Relaxed structures from a DFT study of C on Sc's site in Sc2O3 (Ia-3)

They can include metastable forms and reference structures, such as a clean host or a free molecule. Learned potentials proposed many of the starting structures, and made any amorphous part.

A periodic cell (CO48Sc31, charge +1), relaxed in r2SCAN:
80
Lattice="0 0 -9.8336 0 9.8336 0 9.8336 0 0" pbc="T T T"
Sc 2.511 2.868 -9.776
C 0.555 0.571 -9.265
O 3.557 1.315 -8.901
O 6.304 3.619 -8.931
O 1.356 6.326 -8.86
O 9.34 1.107 -8.703
O 8.27 8.407 -8.737
O 1.119 9.361 -8.725
O 5.829 6.302 -8.563
O 6.324 0.973 -8.478
O 0.935 3.557 -8.52
O 3.616 3.995 -8.451
O 8.548 5.785 -8.452
O 3.874 8.464 -8.531
Sc 9.698 7.341 -7.756
Sc 4.967 2.468 -7.749
Sc 7.008 4.903 -7.394
Sc 2.086 4.966 -7.368
Sc 7.714 9.74 -7.378
Sc 2.864 0.062 -7.325
Sc 0.058 2.515 -6.967
Sc 4.898 7.364 -7.046
O 1.312 0.938 -6.279
O 8.543 3.971 -6.317
O 3.613 5.854 -6.315
O 6.199 8.881 -6.328
O 3.993 1.385 -6.221
O 5.853 3.521 -6.222
O 0.905 6.305 -6.215
O 8.921 8.435 -6.168
O 8.463 1.306 -5.953
O 6.295 6.196 -5.881
O 3.515 8.545 -5.868
O 1.384 3.616 -5.839
Sc 9.802 0.003 -4.906
Sc 2.468 2.086 -4.87
Sc 7.362 2.791 -4.935
Sc 4.917 4.915 -4.919
Sc 9.81 4.931 -4.912
Sc 2.442 7.009 -4.933
Sc 7.365 7.699 -4.915
Sc 4.923 9.809 -4.909
O 6.302 1.271 -4.007
O 3.521 3.613 -3.982
O 8.408 6.179 -3.991
O 1.383 8.547 -4.049
O 5.845 8.409 -3.657
O 8.882 3.507 -3.636
O 3.956 6.295 -3.64
O 3.623 0.905 -3.533
O 0.975 1.358 -3.508
O 6.198 3.956 -3.539
O 1.274 5.83 -3.534
O 8.537 8.884 -3.539
Sc 4.906 2.442 -2.827
Sc 9.818 7.365 -2.808
Sc 2.791 4.898 -2.473
Sc 7.703 4.92 -2.468
Sc 2.084 9.698 -2.504
Sc 7.028 9.818 -2.471
Sc 9.738 2.458 -2.12
Sc 4.922 7.366 -2.137
O 8.408 1.095 -1.562
O 1.306 3.881 -1.373
O 6.181 5.844 -1.426
O 1.096 8.279 -1.429
O 3.667 8.919 -1.403
O 5.788 1.381 -1.288
O 3.971 3.516 -1.292
O 8.886 6.299 -1.298
O 3.508 6.199 -0.956
O 6.299 8.535 -0.952
O 8.434 3.667 -0.912
O 1.099 1.144 -0.464
Sc 7.342 2.079 -0.136
Sc 2.457 7.712 -0.098
Sc 0.001 4.929 -0.033
Sc 4.93 4.921 -0.026
Sc 7.365 7.027 -0.015
Sc 4.929 9.802 -0.001

A periodic cell (CO48Sc31, charge -1), relaxed in r2SCAN:
80
Lattice="0 0 -9.8336 0 9.8336 0 9.8336 0 0" pbc="T T T"
Sc 2.365 2.749 -9.687
C 0.823 0.825 -9.011
O 3.681 1.311 -8.956
O 6.32 3.61 -8.935
O 1.367 6.348 -8.866
O 9.28 1.147 -8.71
O 8.209 8.394 -8.729
O 1.124 9.281 -8.688
O 5.804 6.285 -8.564
O 6.347 0.969 -8.467
O 0.881 3.682 -8.526
O 8.548 5.819 -8.462
O 3.898 8.486 -8.533
O 3.599 3.957 -8.416
Sc 4.976 2.464 -7.754
Sc 9.733 7.431 -7.798
Sc 2.747 0.151 -7.469
Sc 7.031 4.897 -7.401
Sc 2.081 4.976 -7.372
Sc 7.75 9.772 -7.392
Sc 0.149 2.366 -7.088
Sc 4.883 7.391 -7.049
O 8.552 3.947 -6.346
O 3.614 5.867 -6.31
O 6.2 8.896 -6.332
O 1.309 0.882 -6.153
O 3.956 1.42 -6.236
O 5.864 3.526 -6.22
O 0.9 6.32 -6.225
O 8.928 8.443 -6.168
O 8.485 1.303 -5.934
O 1.42 3.599 -5.879
O 6.289 6.199 -5.886
O 3.488 8.554 -5.891
Sc 7.389 2.787 -4.951
Sc 9.816 4.887 -4.963
Sc 9.798 0.003 -4.863
Sc 2.464 2.081 -4.859
Sc 4.909 4.91 -4.926
Sc 2.435 7.032 -4.939
Sc 7.357 7.703 -4.934
Sc 4.871 9.816 -4.949
O 6.283 1.27 -4.032
O 3.526 3.616 -3.969
O 8.405 6.159 -4.02
O 1.373 8.548 -4.015
O 5.816 8.406 -3.677
O 8.895 3.503 -3.635
O 1.271 5.804 -3.552
O 3.95 6.29 -3.636
O 3.61 0.9 -3.515
O 0.968 1.368 -3.488
O 6.199 3.951 -3.546
O 8.512 8.852 -3.531
Sc 4.898 2.435 -2.804
Sc 9.822 7.339 -2.833
Sc 7.704 4.902 -2.477
Sc 7.002 9.822 -2.497
Sc 2.786 4.885 -2.445
Sc 2.036 9.734 -2.404
Sc 9.769 2.443 -2.084
Sc 4.902 7.359 -2.132
O 8.394 1.102 -1.622
O 1.301 3.902 -1.351
O 6.159 5.817 -1.43
O 1.101 8.213 -1.441
O 3.666 8.929 -1.392
O 5.82 1.373 -1.287
O 3.946 3.49 -1.283
O 8.852 6.306 -1.323
O 6.306 8.512 -0.983
O 8.442 3.667 -0.907
O 3.503 6.202 -0.94
O 1.145 1.126 -0.554
Sc 7.431 2.038 -0.102
Sc 2.441 7.752 -0.065
Sc 4.887 4.873 -0.019
Sc 0.002 4.972 -0.037
Sc 7.34 7.002 -0.012
Sc 4.971 9.799 0.001

A periodic cell (CO48Sc31, atomic moments summing to 0.7 μB), relaxed in r2SCAN:
80
Lattice="0 0 -9.8336 0 9.8336 0 9.8336 0 0" pbc="T T T"
Sc 2.451 2.817 -9.754
Sc 4.949 9.802 -9.832
C 0.702 0.702 -9.133
O 3.616 1.307 -8.922
O 6.315 3.612 -8.933
O 1.366 6.331 -8.862
O 9.315 1.143 -8.7
O 8.241 8.405 -8.74
O 1.134 9.313 -8.693
O 5.818 6.289 -8.565
O 6.331 0.972 -8.469
O 0.914 3.616 -8.529
O 8.55 5.805 -8.457
O 3.893 8.467 -8.532
O 3.606 3.974 -8.437
Sc 4.969 2.467 -7.752
Sc 9.72 7.396 -7.785
Sc 2.814 0.084 -7.383
Sc 7.019 4.901 -7.399
Sc 2.083 4.969 -7.37
Sc 7.733 9.755 -7.388
Sc 0.081 2.452 -7.02
Sc 4.897 7.374 -7.048
O 8.548 3.951 -6.333
O 3.614 5.862 -6.314
O 6.198 8.89 -6.329
O 1.305 0.915 -6.22
O 3.973 1.399 -6.229
O 5.86 3.522 -6.22
O 0.902 6.316 -6.223
O 8.925 8.439 -6.169
O 8.466 1.304 -5.939
O 1.398 3.606 -5.862
O 6.294 6.195 -5.883
O 3.499 8.55 -5.886
Sc 9.803 0.003 -4.886
Sc 2.465 2.083 -4.866
Sc 7.371 2.787 -4.936
Sc 4.912 4.912 -4.923
Sc 9.812 4.913 -4.939
Sc 2.436 7.021 -4.935
Sc 7.362 7.702 -4.926
Sc 4.894 9.812 -4.923
O 6.287 1.269 -4.017
O 3.521 3.615 -3.974
O 8.406 6.168 -4.008
O 1.378 8.549 -4.028
O 5.827 8.407 -3.668
O 8.889 3.506 -3.637
O 3.954 6.295 -3.641
O 3.612 0.904 -3.519
O 0.97 1.368 -3.504
O 6.195 3.955 -3.541
O 1.271 5.818 -3.547
O 8.524 8.866 -3.537
Sc 4.902 2.437 -2.815
Sc 9.818 7.352 -2.818
Sc 2.787 4.9 -2.462
Sc 7.703 4.91 -2.471
Sc 7.017 9.817 -2.483
Sc 2.048 9.723 -2.439
Sc 9.753 2.447 -2.101
Sc 4.908 7.365 -2.134
O 8.404 1.093 -1.592
O 1.303 3.896 -1.37
O 6.168 5.83 -1.429
O 1.093 8.244 -1.431
O 3.664 8.927 -1.396
O 5.807 1.378 -1.286
O 3.951 3.501 -1.287
O 8.867 6.3 -1.31
O 6.3 8.524 -0.969
O 8.438 3.667 -0.909
O 3.506 6.2 -0.945
O 1.143 1.135 -0.522
Sc 7.395 2.051 -0.115
Sc 2.444 7.734 -0.081
Sc 0.003 4.949 -0.034
Sc 4.913 4.897 -0.023
Sc 7.353 7.017 -0.016

A periodic cell (CO48Sc31, charge +1), relaxed in r2SCAN:
80
Lattice="0 0 -9.8336 0 9.8336 0 9.8336 0 0" pbc="T T T"
Sc 4.892 0.015 -9.787
Sc 2.562 7.701 -9.825
O 3.651 1.401 -9.06
O 6.307 3.617 -8.911
O 1.382 6.268 -8.859
O 8.546 8.537 -8.868
O 4.117 8.292 -8.72
O 0.946 3.552 -8.559
O 8.916 1.386 -8.541
O 5.912 6.286 -8.549
O 6.253 0.924 -8.43
O 3.631 4.036 -8.436
O 8.557 5.835 -8.442
O 1.471 8.977 -8.061
Sc 4.872 2.403 -7.744
Sc 9.767 7.271 -7.674
Sc 2.122 4.922 -7.385
Sc 7.015 4.89 -7.391
Sc 7.743 9.825 -7.374
Sc 4.917 7.381 -7.158
Sc 9.817 2.507 -7.072
C 1.98 9.409 -6.94
O 1.442 0.64 -6.403
O 8.571 3.963 -6.34
O 3.612 5.976 -6.311
O 2.897 8.759 -6.309
O 6.121 8.888 -6.325
O 5.884 3.559 -6.221
O 0.908 6.252 -6.176
O 8.87 8.423 -6.167
O 4.073 1.538 -6.093
O 8.526 1.287 -5.861
O 1.394 3.532 -5.891
O 6.317 6.211 -5.885
Sc 4.969 0.143 -4.95
Sc 4.933 4.945 -4.951
Sc 2.556 2.124 -4.905
Sc 7.373 2.828 -4.944
Sc 9.826 4.877 -4.897
Sc 2.383 6.995 -4.889
Sc 7.327 7.697 -4.912
Sc 9.757 9.805 -4.8
O 6.338 1.298 -4.016
O 3.534 3.655 -3.986
O 8.451 6.2 -3.968
O 1.399 8.536 -3.943
O 0.952 1.383 -3.673
O 3.96 6.354 -3.659
O 5.831 8.479 -3.654
O 8.884 3.509 -3.639
O 3.658 0.944 -3.508
O 6.209 3.995 -3.545
O 1.291 5.854 -3.542
O 8.544 8.873 -3.482
Sc 4.944 2.486 -2.789
Sc 0.005 7.364 -2.761
Sc 2.83 4.928 -2.461
Sc 7.721 4.912 -2.456
Sc 2.139 0.009 -2.432
Sc 7.011 0.003 -2.438
Sc 0.024 2.478 -2.127
Sc 4.931 7.403 -2.124
O 8.577 0.926 -1.388
O 1.3 3.999 -1.421
O 6.219 5.871 -1.398
O 3.645 8.895 -1.428
O 5.906 1.409 -1.313
O 4.001 3.561 -1.312
O 8.904 6.309 -1.283
O 0.962 8.458 -1.195
O 1.39 1.305 -0.952
O 3.53 6.207 -0.956
O 6.36 8.551 -0.961
O 8.467 3.626 -0.946
Sc 9.819 0.062 -0.041
Sc 7.365 2.12 0
Sc 2.505 2.811 -0.003
Sc 0.025 4.922 -0.02
Sc 4.941 4.91 -0.009
Sc 7.393 7.041 -0.02

A periodic cell (CO48Sc31, charge -1), relaxed in r2SCAN:
80
Lattice="0 0 -9.8336 0 9.8336 0 9.8336 0 0" pbc="T T T"
Sc 4.92 4.93 -9.814
Sc 7.36 7.029 -9.827
Sc 2.544 7.734 -9.811
Sc 4.888 9.812 -9.766
O 3.679 1.426 -9.124
O 6.296 3.62 -8.908
O 1.376 6.286 -8.868
O 8.484 8.541 -8.895
O 4.08 8.276 -8.667
O 8.876 1.427 -8.579
O 0.923 3.555 -8.569
O 3.606 4.012 -8.451
O 5.897 6.283 -8.532
O 6.234 0.923 -8.432
O 8.559 5.846 -8.43
O 1.246 9.133 -8.236
Sc 4.861 2.391 -7.74
Sc 9.785 7.323 -7.69
Sc 7.749 0.004 -7.381
Sc 2.102 4.917 -7.381
Sc 6.992 4.916 -7.377
C 1.997 9.747 -7.308
Sc 9.783 2.51 -7.081
Sc 4.862 7.441 -7.005
O 1.255 0.755 -6.566
O 8.557 3.991 -6.324
O 3.605 5.812 -6.307
O 6.247 8.914 -6.329
O 5.894 3.55 -6.22
O 0.923 6.282 -6.195
O 8.892 8.42 -6.188
O 4.078 1.547 -6.09
O 8.484 1.296 -5.865
O 1.377 3.553 -5.894
O 6.301 6.214 -5.848
O 3.756 8.361 -5.55
Sc 4.906 0.025 -4.981
Sc 2.545 2.103 -4.95
Sc 7.362 2.806 -4.929
Sc 0.012 4.904 -4.905
Sc 4.922 4.908 -4.938
Sc 2.501 7.013 -4.899
Sc 7.345 7.715 -4.913
Sc 9.795 9.792 -4.868
O 6.348 1.297 -3.967
O 3.51 3.62 -3.989
O 8.457 6.205 -3.975
O 1.378 8.536 -3.963
O 0.94 1.383 -3.702
O 8.89 3.525 -3.64
O 4.003 6.259 -3.598
O 5.902 8.445 -3.61
O 3.634 0.952 -3.499
O 6.21 3.978 -3.531
O 1.287 5.845 -3.508
O 8.564 8.895 -3.513
Sc 4.934 2.448 -2.802
Sc 0.016 7.367 -2.786
Sc 2.126 0.001 -2.468
Sc 7.006 0 -2.456
Sc 2.83 4.914 -2.459
Sc 7.717 4.923 -2.463
Sc 0.01 2.473 -2.141
Sc 4.932 7.389 -2.122
O 8.556 0.951 -1.416
O 1.282 3.989 -1.417
O 6.208 5.859 -1.39
O 3.63 8.888 -1.424
O 5.88 1.387 -1.304
O 4 3.563 -1.314
O 8.89 6.316 -1.286
O 0.939 8.457 -1.229
O 1.375 1.3 -0.975
O 8.451 3.638 -0.953
O 3.508 6.213 -0.934
O 6.34 8.539 -0.943
Sc 9.792 0.051 -0.058
Sc 7.336 2.124 -0.015
Sc 2.494 2.816 -0.023
Sc 0.011 4.933 -0.024

A periodic cell (CO48Sc31, atomic moments summing to 0.7 μB), relaxed in r2SCAN:
80
Lattice="0 0 -9.8336 0 9.8336 0 9.8336 0 0" pbc="T T T"
Sc 4.901 0.017 -9.803
Sc 2.551 7.725 -9.791
O 3.679 1.427 -9.1
O 6.31 3.628 -8.918
O 1.393 6.248 -8.864
O 8.525 8.55 -8.875
O 4.136 8.3 -8.727
O 0.937 3.541 -8.555
O 8.907 1.39 -8.537
O 5.903 6.296 -8.542
O 6.247 0.933 -8.438
O 3.627 4.037 -8.441
O 8.565 5.855 -8.439
O 1.46 8.935 -8.042
Sc 4.875 2.413 -7.75
Sc 9.812 7.333 -7.661
Sc 2.107 4.908 -7.385
Sc 7.023 4.908 -7.389
Sc 7.718 9.823 -7.372
Sc 0.003 2.463 -7.054
Sc 4.877 7.402 -7.138
C 1.839 9.274 -6.775
O 1.461 0.695 -6.385
O 8.572 3.944 -6.344
O 3.601 5.946 -6.318
O 6.103 8.89 -6.328
O 5.893 3.567 -6.226
O 0.898 6.233 -6.182
O 8.794 8.391 -6.184
O 2.972 8.738 -6.225
O 4.094 1.567 -6.093
O 8.516 1.262 -5.867
O 1.387 3.538 -5.88
O 6.298 6.212 -5.878
Sc 4.916 0.119 -4.979
Sc 7.372 2.805 -4.953
Sc 4.92 4.937 -4.953
Sc 2.535 2.104 -4.929
Sc 9.819 4.873 -4.898
Sc 2.384 7.022 -4.926
Sc 7.309 7.698 -4.903
Sc 0.015 9.737 -4.905
O 6.314 1.286 -4.032
O 3.519 3.651 -3.99
O 8.438 6.191 -3.964
O 1.413 8.518 -3.886
O 0.943 1.366 -3.673
O 3.955 6.359 -3.667
O 5.817 8.479 -3.652
O 8.874 3.5 -3.64
O 3.64 0.94 -3.512
O 6.205 3.986 -3.548
O 1.275 5.856 -3.546
O 8.556 8.868 -3.51
Sc 4.932 2.479 -2.805
Sc 9.83 7.369 -2.756
Sc 7.027 0.001 -2.467
Sc 2.82 4.94 -2.472
Sc 7.713 4.907 -2.455
Sc 2.124 0.012 -2.425
Sc 0.021 2.461 -2.135
Sc 4.919 7.407 -2.121
O 8.583 0.915 -1.378
O 1.292 4 -1.427
O 6.212 5.871 -1.4
O 3.639 8.903 -1.423
O 5.915 1.415 -1.33
O 4.002 3.573 -1.322
O 8.896 6.306 -1.279
O 0.952 8.457 -1.171
O 3.518 6.22 -0.954
O 6.365 8.553 -0.979
O 1.387 1.313 -0.947
O 8.463 3.623 -0.948
Sc 0.003 0.061 -0.007
Sc 7.368 2.118 -0.006
Sc 2.5 2.824 -0.012
Sc 0.017 4.925 -0.008
Sc 4.933 4.924 -0.01
Sc 7.392 7.046 -0.008

A periodic cell (CO48Sc31, atomic moments summing to 0.6 μB), relaxed in r2SCAN:
80
Lattice="0 0 -9.8336 0 9.8336 0 9.8336 0 0" pbc="T T T"
Sc 4.902 0.001 -9.768
Sc 4.936 4.912 -9.824
Sc 2.57 7.722 -9.815
O 3.66 1.405 -9.071
O 6.307 3.612 -8.9
O 1.396 6.286 -8.852
O 8.527 8.539 -8.868
O 4.091 8.314 -8.652
O 8.904 1.402 -8.551
O 0.948 3.56 -8.559
O 5.915 6.281 -8.535
O 6.25 0.924 -8.419
O 3.634 4.022 -8.426
O 8.567 5.833 -8.431
O 1.348 9.133 -8.281
Sc 4.868 2.383 -7.722
Sc 9.784 7.275 -7.679
Sc 2.127 4.927 -7.365
Sc 7.016 4.887 -7.376
Sc 7.747 9.829 -7.367
Sc 9.809 2.515 -7.078
Sc 4.932 7.386 -7.098
C 1.758 9.461 -7.078
O 1.322 0.742 -6.529
O 2.479 8.66 -6.414
O 8.57 3.973 -6.319
O 3.63 5.937 -6.309
O 6.183 8.889 -6.313
O 5.881 3.536 -6.208
O 0.909 6.236 -6.188
O 8.914 8.435 -6.176
O 4.049 1.436 -6.115
O 8.519 1.287 -5.854
O 1.407 3.529 -5.891
O 6.343 6.199 -5.861
Sc 4.961 0.051 -4.925
Sc 2.574 2.106 -4.925
Sc 7.38 2.811 -4.929
Sc 0.038 4.889 -4.889
Sc 4.936 4.937 -4.933
Sc 2.472 7.085 -4.916
Sc 7.368 7.699 -4.904
Sc 9.781 9.806 -4.806
O 6.355 1.282 -3.985
O 3.541 3.632 -3.997
O 8.479 6.2 -3.96
O 1.403 8.558 -3.909
O 0.97 1.396 -3.691
O 8.899 3.513 -3.632
O 4.019 6.298 -3.614
O 5.916 8.44 -3.608
O 3.66 0.943 -3.494
O 6.225 3.983 -3.531
O 1.329 5.875 -3.535
O 8.574 8.882 -3.481
Sc 4.951 2.464 -2.797
Sc 0.04 7.364 -2.767
Sc 2.849 4.932 -2.471
Sc 7.737 4.917 -2.454
Sc 2.149 0.011 -2.433
Sc 7.025 9.83 -2.433
Sc 0.034 2.482 -2.128
Sc 4.946 7.39 -2.114
O 8.574 0.953 -1.405
O 1.306 4.005 -1.419
O 6.23 5.859 -1.382
O 3.656 8.896 -1.41
O 5.901 1.4 -1.3
O 4.013 3.558 -1.313
O 8.914 6.316 -1.276
O 0.966 8.456 -1.196
O 1.393 1.315 -0.961
O 8.472 3.634 -0.937
O 3.532 6.21 -0.937
O 6.363 8.548 -0.929
Sc 9.812 0.062 -0.055
Sc 7.361 2.12 0.001
Sc 2.511 2.819 -0.004
Sc 0.037 4.929 -0.021
Sc 7.392 7.036 -0.002

A periodic cell (CO96Sc63, charge +1), relaxed in r2SCAN:
160
Lattice="-9.8336 -9.8336 0 -9.8336 0 -9.8336 0 -9.8336 -9.8336" pbc="T T T"
Sc -14.752 -14.749 -19.661
O -11.141 -11.13 -18.698
O -13.812 -13.347 -18.372
O -16.05 -15.653 -18.273
Sc -12.681 -14.779 -17.209
Sc -11.927 -9.844 -17.187
Sc -9.866 -7.322 -16.888
Sc -14.761 -12.295 -16.845
C -7.862 -10.259 -16.775
O -8.398 -9.192 -16.239
O -16.052 -13.815 -16.125
O -13.455 -10.774 -16.136
O -13.8 -16.121 -16.04
O -10.768 -11.239 -16.002
O -15.6 -18.134 -15.914
O -18.287 -16.141 -15.708
O -13.368 -13.461 -15.681
O -11.143 -8.548 -15.681
Sc -14.696 -19.52 -14.766
Sc -12.304 -16.846 -14.768
Sc -14.753 -14.757 -14.752
Sc -9.864 -14.791 -14.735
Sc -17.209 -12.644 -14.728
Sc -12.322 -11.964 -14.731
Sc -7.287 -7.717 -14.731
Sc -9.827 -4.923 -14.728
Sc -9.912 -9.868 -14.63
O -13.348 -18.372 -13.801
O -16.154 -16.04 -13.78
O -11.239 -13.476 -13.794
O -8.436 -11.135 -13.796
O -13.346 -8.543 -13.832
O -10.792 -16.16 -13.456
O -13.818 -11.226 -13.462
O -8.887 -8.455 -13.498
O -10.774 -6.316 -13.46
O -8.558 -13.818 -13.366
O -15.691 -13.363 -13.45
O -13.473 -15.698 -13.345
O -18.387 -13.817 -13.336
O -11.129 -10.795 -13.319
O -6.192 -8.914 -13.331
Sc -14.746 -17.197 -12.609
Sc -9.846 -12.319 -12.607
Sc -11.953 -14.766 -12.278
Sc -16.862 -14.748 -12.279
Sc -12.663 -9.825 -12.259
Sc -7.721 -9.836 -12.265
Sc -2.818 -9.847 -12.279
Sc -11.945 -4.915 -12.283
Sc -9.824 -17.193 -11.939
Sc -14.738 -12.285 -11.935
Sc -4.929 -12.277 -11.937
Sc -9.833 -7.38 -11.941
O -16.038 -10.785 -11.267
O -11.119 -18.744 -11.203
O -8.548 -15.674 -11.249
O -13.465 -13.826 -11.218
O -6.204 -10.762 -11.204
O -11.109 -8.897 -11.227
O -8.544 -5.857 -11.215
O -10.775 -13.369 -11.112
O -8.894 -11.234 -11.111
O -13.789 -8.43 -11.139
O -3.971 -8.439 -11.11
O -5.858 -6.319 -11.1
O -10.775 -3.519 -11.105
O -18.722 -11.211 -11.015
O -11.225 -16.049 -10.761
O -16.148 -13.483 -10.764
O -6.314 -13.448 -10.777
O -13.33 -11.131 -10.791
O -3.515 -11.115 -10.754
O -8.437 -8.545 -10.772
O -11.217 -6.206 -10.769
Sc -9.859 -19.605 -9.867
Sc -7.336 -16.855 -9.834
Sc -9.823 -14.75 -9.83
Sc -12.286 -12.639 -9.839
Sc -17.112 -11.969 -9.825
Sc -7.377 -11.943 -9.813
Sc -14.784 -9.824 -9.795
Sc -9.841 -9.84 -9.82
Sc -4.922 -9.833 -9.81
Sc -12.306 -7.728 -9.827
Sc -2.47 -7.723 -9.821
Sc -7.381 -7.026 -9.816
Sc -9.833 -4.921 -9.838
Sc -4.907 -4.933 -9.833
Sc -12.299 -2.805 -9.829
O -16.034 -8.444 -9.053
O -8.437 -13.464 -8.877
O -11.231 -11.128 -8.878
O -6.312 -8.541 -8.881
O -13.372 -6.211 -8.903
O -3.527 -6.22 -8.888
O -8.468 -3.571 -8.858
O -15.561 -11.383 -8.716
O -8.906 -16.142 -8.549
O -13.777 -13.398 -8.543
O -5.858 -11.223 -8.527
O -10.77 -8.451 -8.533
O -0.938 -8.444 -8.53
O -8.896 -6.294 -8.534
O -11.111 -13.818 -8.435
O -8.552 -10.777 -8.422
O -13.446 -8.906 -8.431
O -3.618 -8.903 -8.42
O -6.204 -5.84 -8.414
O -11.141 -4.001 -8.431
O -8.374 -0.856 -8.062
Sc -9.843 -12.3 -7.706
Sc -14.807 -7.431 -7.741
Sc -4.921 -7.38 -7.71
Sc -9.914 -2.562 -7.678
Sc -7.725 -14.761 -7.374
Sc -11.962 -9.837 -7.374
Sc -7.033 -9.837 -7.357
Sc -7.73 -4.914 -7.367
Sc -2.803 -4.918 -7.375
Sc -4.919 -2.46 -7.159
Sc -9.838 -7.388 -7.019
O -13.576 -10.783 -6.313
O -8.556 -8.904 -6.293
O -11.125 -5.862 -6.313
O -1.278 -5.866 -6.321
O -6.23 -3.854 -6.312
O -6.95 -1.078 -6.31
O -8.899 -13.383 -6.184
O -10.816 -11.239 -6.186
O -5.861 -8.441 -6.195
O -3.979 -6.303 -6.201
O -8.941 -3.565 -6.181
O -8.439 -6.207 -5.852
O -3.524 -3.628 -5.873
O -6.318 -11.123 -5.838
O -11.245 -8.555 -5.848
Sc -12.328 -11.951 -4.907
Sc -9.848 -9.838 -4.9
Sc -4.923 -9.83 -4.907
Sc -7.378 -7.725 -4.904
Sc -2.463 -7.024 -4.908
Sc -4.919 -4.889 -4.929
Sc -7.472 -2.852 -4.886
O -6.307 -6.182 -3.996
O -1.389 -3.626 -3.969
O -8.451 -11.125 -3.935
O -5.886 -3.477 -3.65
O -8.904 -8.441 -3.62
O -4.014 -1.363 -3.632
O -11.135 -10.78 -3.498
O -6.206 -8.877 -3.512
O -3.625 -5.834 -3.541
Sc -9.834 -12.283 -2.773
Sc -4.909 -7.363 -2.809
Sc -7.013 -4.915 -2.451
Sc -7.719 -9.827 -2.435
O -3.626 -3.96 -1.394
O -5.84 -6.276 -1.314
O -8.458 -8.533 -0.929
